Relaxed structures: Ba3SrAu2O

The Sr and Ba atoms of Ba3SrAu2O were arranged in different patterns on the sites that they share. All patterns used one cell of 14 atoms with 8 of these sites, and the atoms and the lattice relaxed.

Ba3SrAu2O (C2/m), relaxed in PBEsol (VASP):
{"group": "C2/m", "cell": {"a": 7.183, "b": 16.635, "c": 4.904, "beta": 132.94}, "sites": [["Au", "4g", 0, 0.3695, 0], ["Ba", "2d", 0, 0.5, 0.5], ["Ba", "4g", 0, 0.1752, 0], ["O", "2a", 0, 0, 0], ["Sr", "2c", 0, 0, 0.5]]}
